Orthorhombic Ba3CoVO7 from first principles

The starting structure is that of Sr3MnFeO7 (Aea2), with Fe replaced by V, Mn replaced by Co, and Sr replaced by Ba.

Method
VASP relaxed the atoms and the lattice in PBE+U, with PBE PAW potentials (O, V_pv, Co, Ba_sv_GW), a 520 eV cutoff, Gaussian smearing of 0.05 eV, U = 3.25 eV on V d, U = 3.32 eV on Co d and 4×4×4 k-points along the computed cell's own vectors. r2SCAN was run once at that geometry, with no U, from the same starting spins. The spins are collinear and spin–orbit coupling is left out, so no moment has an orbital part. An atom's moment is the part within a sphere round it, so the atoms' moments needn't add up to the cell's. In a test, such moments on V to Ni lay typically 0.2 to 0.4 μB from measured ordered moments. In a test, a search of spin orders like the one below ended with antiparallel spins for three in four known antiferromagnets, and with parallel ones for seven in eight ferromagnets.

Computing times, on virtual CPUs of a shared Intel Xeon server
Method | k-points | Work | Runs | Total CPU time
PBE+U (VASP) | 4×4×4 | 1 cell of 24 atoms, relaxed | 13 | 26 h
r2SCAN (VASP) | 4×4×4 | 1 cell of 24 atoms, fixed geometry | 1 | 2.6 h
A total includes any relaxation, mostly from another method's geometry, and further runs for band edges, spin states, other properties or references, whose cells and meshes can differ.

A machine-learned potential finds that the relaxed structure, once disturbed, distorts and gains about 28 meV per atom or more. In a metal, r2SCAN tends to overstate moments. The PBE+U formation energy is against the pure elements, each relaxed by the same method but with no U on V or Co. It includes the fitted corrections of Wang et al. (2021) that the Materials Project uses: −0.687 eV for each O, −1.700 eV for each V and −1.638 eV for each Co. In a test on known compounds, such values lay typically 0.05 eV per atom from measured enthalpies, and over 0.18 in one case of ten. It doesn't show whether the crystal is stable against other compounds.

Results
Property | Method and value
Net spin moment of the 24-atom cell | PBE+U gives 0.00 μB, r2SCAN gives 0.00 μB
Formation energy | PBE+U gives −2.599 eV/atom
Volume | PBE+U gives 14.61 Å³ per atom

In PBE+U the state given has antiparallel spins that cancel, and no gap or one of under 0.1 eV. Its spins started with sizes of 4 μB on Co. The crystal was first relaxed from a start with parallel spins, and one other pattern of signs was then tried at that geometry. That lay 85 meV per atom of Co below the first state, so it was relaxed in its turn and is the one given. The first had parallel spins, with a net moment of 8.00 μB for this cell. An order that wasn't tried may lie lower. The relaxation kept the symmetry of the atoms and their starting spins. Any distortions of under 0.02 Å were then averaged out.

Structure
The crystal is orthorhombic (Aea2). Its 24-atom cell in extended XYZ format, in Å:
24
Lattice="5.5974 0 0 0 2.7987 11.1943 0 -2.7987 11.1943" pbc="T T T"
O 0 0 4.099
O 2.799 0 15.293
O 2.799 0 6.803
O 0 0 17.997
O 2.799 0 11.573
O 0 0 0.379
O 4.197 1.399 13.406
O 1.401 -1.399 13.406
O 4.199 -1.4 13.406
O 1.398 1.4 13.406
O 4.307 1.509 9.077
O 1.29 -1.509 9.077
O 4.089 -1.29 9.077
O 1.508 1.29 9.077
V 0 0 2.164
V 2.799 0 13.358
Co 2.799 0 8.812
Co 0 0 20.006
Ba 2.799 0 4.15
Ba 0 0 15.345
Ba 0 0 7.11
Ba 2.799 0 18.304
Ba 0 0 11.038
Ba 2.799 0 22.232

Spin moments in μB, in the same order of atoms:
PBE+U: 0.00 0.00 0.15 −0.15 0.01 −0.01 0.00 0.00 0.00 0.00 −0.14 −0.14 0.14 0.14 0.00 0.00 2.88 −2.88 0.01 −0.01 0.00 0.00 0.00 0.00
r2SCAN: 0.00 0.00 0.16 −0.16 0.01 −0.01 0.00 0.00 0.00 0.00 −0.16 −0.16 0.16 0.16 0.00 0.00 2.79 −2.79 0.00 0.00 0.00 0.00 0.00 0.00